Relaxed structures: Cu2InAlSe4

A uniaxial stress strained Cu2InAlSe4 along [11-20]. Positive strain is tensile. The atoms and the rest of the lattice relaxed, so that the only stress is the imposed one.

Cu2InAlSe4 (P-3m1), relaxed in LDA (VASP):
{"group": "P-3m1", "cell": {"a": 3.848, "c": 14.477}, "sites": [["Al", "1a", 0, 0, 0], ["Cu", "2d", "1/3", "2/3", 0.7566], ["In", "1b", 0, 0, 0.5], ["Se", "2d", "1/3", "2/3", 0.6038], ["Se", "2d", "1/3", "2/3", 0.9098]]}

Cu2InAlSe4 (P-3m1), relaxed in PBEsol+D3 (SIESTA):
{"group": "P-3m1", "cell": {"a": 3.813, "c": 14.72}, "sites": [["Al", "1a", 0, 0, 0], ["Cu", "2d", "1/3", "2/3", 0.7568], ["In", "1b", 0, 0, 0.5], ["Se", "2d", "1/3", "2/3", 0.6044], ["Se", "2d", "1/3", "2/3", 0.9098]]}

Cu2InAlSe4 (P-3m1), +0.75% uniaxial strain along [11-20], relaxed in PBE (GPAW):
{"group": "C2/m", "cell": {"a": 6.826, "b": 3.982, "c": 14.751, "beta": 90.02}, "sites": [["Al", "2a", 0, 0, 0], ["Cu", "4i", 0.1687, 0.5, 0.2433], ["In", "2c", 0, 0, 0.5], ["Se", "4i", 0.1659, 0.5, 0.3974], ["Se", "4i", 0.167, 0.5, 0.0889]]}

Cu2InAlSe4 (P-3m1), +0.75% uniaxial strain along [11-20], relaxed in LDA (VASP):
{"group": "C2/m", "cell": {"a": 6.648, "b": 3.876, "c": 14.464, "beta": 90.06}, "sites": [["Al", "2a", 0, 0, 0], ["Cu", "4i", 0.1684, 0.5, 0.2434], ["In", "2c", 0, 0, 0.5], ["Se", "4i", 0.1655, 0.5, 0.3963], ["Se", "4i", 0.1668, 0.5, 0.0901]]}

Cu2InAlSe4 (P-3m1), +1.5% uniaxial strain along [11-20], relaxed in PBE (GPAW):
{"group": "C2/m", "cell": {"a": 6.807, "b": 4.012, "c": 14.738, "beta": 90.04}, "sites": [["Al", "2a", 0, 0, 0], ["Cu", "4i", 0.1707, 0.5, 0.2434], ["In", "2c", 0, 0, 0.5], ["Se", "4i", 0.1652, 0.5, 0.3975], ["Se", "4i", 0.1673, 0.5, 0.0888]]}

Cu2InAlSe4 (P-3m1), +1.5% uniaxial strain along [11-20], relaxed in LDA (VASP):
{"group": "C2/m", "cell": {"a": 6.626, "b": 3.905, "c": 14.449, "beta": 90.18}, "sites": [["Al", "2a", 0, 0, 0], ["Cu", "4i", 0.1703, 0.5, 0.2435], ["In", "2c", 0, 0, 0.5], ["Se", "4i", 0.1641, 0.5, 0.3965], ["Se", "4i", 0.1671, 0.5, 0.09]]}

Cu2InAlSe4 (P-3m1), +2.25% uniaxial strain along [11-20], relaxed in PBE (GPAW):
{"group": "C2/m", "cell": {"a": 6.787, "b": 4.042, "c": 14.725, "beta": 90.11}, "sites": [["Al", "2a", 0, 0, 0], ["Cu", "4i", 0.173, 0.5, 0.2434], ["In", "2c", 0, 0, 0.5], ["Se", "4i", 0.1643, 0.5, 0.3976], ["Se", "4i", 0.1679, 0.5, 0.0887]]}

Cu2InAlSe4 (P-3m1), +2.25% uniaxial strain along [11-20], relaxed in LDA (VASP):
{"group": "C2/m", "cell": {"a": 6.607, "b": 3.934, "c": 14.436, "beta": 90.4}, "sites": [["Al", "2a", 0, 0, 0], ["Cu", "4i", 0.1722, 0.5, 0.2435], ["In", "2c", 0, 0, 0.5], ["Se", "4i", 0.1623, 0.5, 0.3966], ["Se", "4i", 0.1679, 0.5, 0.0899]]}

Cu2InAlSe4 (P-3m1), +2.25% uniaxial strain along [11-20], other dimensions held, relaxed in PBE (GPAW):
{"group": "C2/m", "cell": {"a": 6.846, "b": 4.042, "c": 14.766, "beta": 90.0}, "sites": [["Al", "2a", 0, 0, 0], ["Cu", "4i", 0.1711, 0.5, 0.2434], ["In", "2c", 0, 0, 0.5], ["Se", "4i", 0.1654, 0.5, 0.3978], ["Se", "4i", 0.1675, 0.5, 0.0886]]}

Cu2InAlSe4 (P-3m1), +2.25% uniaxial strain along [11-20], other dimensions held, relaxed in LDA (VASP):
{"group": "C2/m", "cell": {"a": 6.664, "b": 3.934, "c": 14.477, "beta": 90.0}, "sites": [["Al", "2a", 0, 0, 0], ["Cu", "4i", 0.1702, 0.5, 0.2435], ["In", "2c", 0, 0, 0.5], ["Se", "4i", 0.1647, 0.5, 0.3968], ["Se", "4i", 0.1668, 0.5, 0.0898]]}

Cu2InAlSe4 (P-3m1), +2.25% uniaxial strain along [11-20], other dimensions held, relaxed in PBEsol+D3 (SIESTA):
{"group": "C2/m", "cell": {"a": 6.605, "b": 3.899, "c": 14.719, "beta": 90.0}, "sites": [["Al", "2a", 0, 0, 0], ["Cu", "4i", 0.1748, 0.5, 0.2433], ["In", "2c", 0, 0, 0.5], ["Se", "4i", 0.1643, 0.5, 0.3962], ["Se", "4i", 0.1662, 0.5, 0.0899]]}
